Relaxed structures: InGa3As4

In InGa3As4, every As atom was replaced by P or Sb. Each began in the structure of InGa3As4, and the atoms and the lattice relaxed within its symmetry.

InGa3As4 (P-43m), relaxed in PBE (Quantum ESPRESSO):
{"group": "P-43m", "cell": {"a": 5.86}, "sites": [["As", "4e", 0.2592, 0.2592, 0.2592], ["Ga", "3c", 0, 0.5, 0.5], ["In", "1a", 0, 0, 0]]}

InGa3P4 (P-43m), held on the lattice of InGa3As4, relaxed in PBE (Quantum ESPRESSO):
{"group": "P-43m", "cell": {"a": 5.863}, "sites": [["Ga", "3c", 0, 0.5, 0.5], ["In", "1a", 0, 0, 0], ["P", "4e", 0.259, 0.259, 0.259]]}
